Relaxed structures: Sn6Ge3PbSi2

Films of Sn6Ge3PbSi2 with (100) faces were cut to different thicknesses. Each has the bulk's composition, and bare surfaces. Indices refer to the conventional cell of the ordered crystal (C2). On the tetragonal axes of the simpler crystal in which Pb and Si aren't told apart, (100) is of the type {112}. The in-plane lattice was held at the bulk's, and all atoms relaxed.

The (100) surface of Sn6Ge3PbSi2 (C2), 6.6 Å film, relaxed in PBE:
12
Lattice="8.8633 0 0 0 6.2793 0 0 0 17.7011" pbc="T T F"
Ge 2.221 0.155 6.239
Si 6.63 0.136 6.332
Sn 4.456 4.955 6.993
Sn 8.833 5.146 7.127
Sn 2.572 0.895 8.846
Sn 6.313 0.895 8.855
Pb 0.011 2.725 8.851
Ge 4.443 2.956 8.851
Sn 0.053 5.146 10.574
Sn 4.429 4.955 10.708
Si 2.255 0.136 11.369
Ge 6.664 0.155 11.462

The (100) surface of Sn6Ge3PbSi2 (C2), 13.3 Å film, relaxed in PBE:
24
Lattice="8.8633 0 0 0 6.2793 0 0 0 24.3435" pbc="T T F"
Ge 2.299 0.228 6.201
Si 6.552 0.142 6.359
Sn 4.412 5.048 7.119
Sn 8.858 5.315 7.07
Pb 0.033 2.932 8.718
Sn 2.468 1.212 8.779
Sn 6.446 1.271 8.762
Ge 4.436 3.077 8.96
Si 2.282 6.12 11.025
Sn 0.041 4.708 11.095
Ge 6.62 6.192 11.097
Sn 4.429 4.572 11.224
Sn 2.258 1.432 13.119
Sn 6.645 1.568 13.248
Ge 0.067 3.052 13.247
Si 4.404 2.98 13.319
Ge 2.251 6.217 15.383
Sn 0.24 4.411 15.581
Sn 4.218 4.351 15.565
Pb 6.654 6.072 15.625
Sn 2.275 1.908 17.224
Sn 6.692 2.175 17.274
Si 0.134 3.282 17.984
Ge 4.388 3.367 18.143

The (100) surface of Sn6Ge3PbSi2 (C2), 19.9 Å film, relaxed in PBE:
36
Lattice="8.8633 0 0 0 6.2793 0 0 0 30.9859" pbc="T T F"
Si 6.55 0.186 6.324
Ge 2.273 0.304 6.261
Sn 4.409 5.105 7.099
Sn 8.835 5.36 7.098
Sn 6.406 1.276 8.743
Pb 0.027 2.928 8.672
Sn 2.504 1.26 8.835
Ge 4.446 3.144 8.952
Sn 0.053 4.745 11.038
Si 2.285 6.181 11.092
Ge 6.611 6.206 11.073
Sn 4.413 4.604 11.231
Sn 6.65 1.643 13.146
Sn 2.254 1.454 13.234
Ge 0.077 3.095 13.203
Si 4.396 3.017 13.327
Sn 0.15 4.509 15.491
Sn 4.337 4.509 15.495
Ge 2.244 6.197 15.493
Pb 6.675 6.215 15.493
Si 0.091 3.017 17.659
Sn 2.233 1.454 17.752
Sn 6.701 1.643 17.84
Ge 4.41 3.095 17.783
Sn 0.074 4.604 19.755
Sn 4.434 4.745 19.947
Si 2.202 6.181 19.894
Ge 6.74 6.206 19.913
Ge 0.042 3.144 22.033
Sn 1.984 1.26 22.151
Sn 6.944 1.276 22.243
Pb 4.461 2.928 22.314
Sn 0.078 5.105 23.887
Sn 4.516 5.36 23.888
Si 6.8 0.186 24.662
Ge 2.215 0.304 24.725
